Crystal record: CuAu3InSb (R3m)

CuAu3InSb was derived from Cu4InSb (F-43m) by replacing 75% of the Cu by Au in an ordered pattern.

The geometry is from r2SCAN (VASP, 500 eV cutoff) under symmetry constraints. Values from PBEsol (VASP) and the machine-learned potential PET-MAD-S 1.6 follow a separate relaxation.

Computing times, on virtual CPUs of a shared Intel Xeon server
Method | k-points | One run
r2SCAN (VASP) | 10×10×10 | not given
r2SCAN (GPAW) | 10×10×10 | 4.4 min on 8 CPUs
PBEsol (VASP) | 10×10×10 | not given
HSE06 (VASP) | 6×6×6 | not given
PET-MAD-S 1.6 | n/a | under 1 s on 1 CPU
One run is the wall time to compute the 6-atom cell from scratch, at fixed geometry with those k-points, plus any analysis of its bands, orbitals and charges, which differs between methods.

A machine-learned potential finds that this structure, once disturbed, distorts and gains at least 22 meV per atom. The density of states is a broadened average over interpolated bands, and can be 20% or more from the value at the Fermi level itself.

The crystal is trigonal (R3m). Its primitive cell in extended XYZ format, in Å:
6
Lattice="-0.1543 3.7931 3.7931 3.7931 -0.1543 3.7931 3.7931 3.7931 -0.1543" pbc="T T T"
Au 4.689 2.713 4.689
Au 4.689 4.689 2.713
Au 2.713 4.689 4.689
Cu 2.792 2.792 2.792
In 0.039 0.039 0.039
Sb 5.516 5.516 5.516

At 0 K, PET-MAD-S 1.6 finds it unstable, with imaginary vibration at the zone centre (down to 48i cm⁻¹). In r2SCAN it is unstable against its elements.

Property | Method and value
Formation energy (eV/atom) | r2SCAN gives 0.026, PBEsol gives −0.020, PET-MAD-S 1.6 gives 0.046
Volume per atom (Å³) | r2SCAN gives 19.30, PBEsol gives 18.73, PET-MAD-S 1.6 gives 19.20
Density of states within 0.4 eV of E_F (states/eV per atom) | r2SCAN gives 0.29, PBEsol gives 0.30

It has no band gap in r2SCAN.